Relaxed structures: InAlO3

In InAlO3, every Al atom was replaced by Sc or Ga. Each began in the structure of InAlO3, and the atoms and the lattice relaxed within its symmetry.

InGaO3 (R3m), relaxed in PBEsol (VASP):
{"group": "R3m", "cell": {"a": 3.317, "c": 18.229}, "sites": [["Ga", "3a", 0, 0, 0.6936], ["In", "3a", 0, 0, 0.1926], ["O", "3a", 0, 0, 0.0288], ["O", "3a", 0, 0, 0.5858], ["O", "3a", 0, 0, 0.8022]]}

InScO3 (R3m), held on the lattice of InAlO3, relaxed in PBEsol (VASP):
{"group": "R3m", "cell": {"a": 3.246, "c": 17.963}, "sites": [["In", "3a", 0, 0, 0.1927], ["O", "3a", 0, 0, 0.0291], ["O", "3a", 0, 0, 0.5823], ["O", "3a", 0, 0, 0.8054], ["Sc", "3a", 0, 0, 0.6934]]}
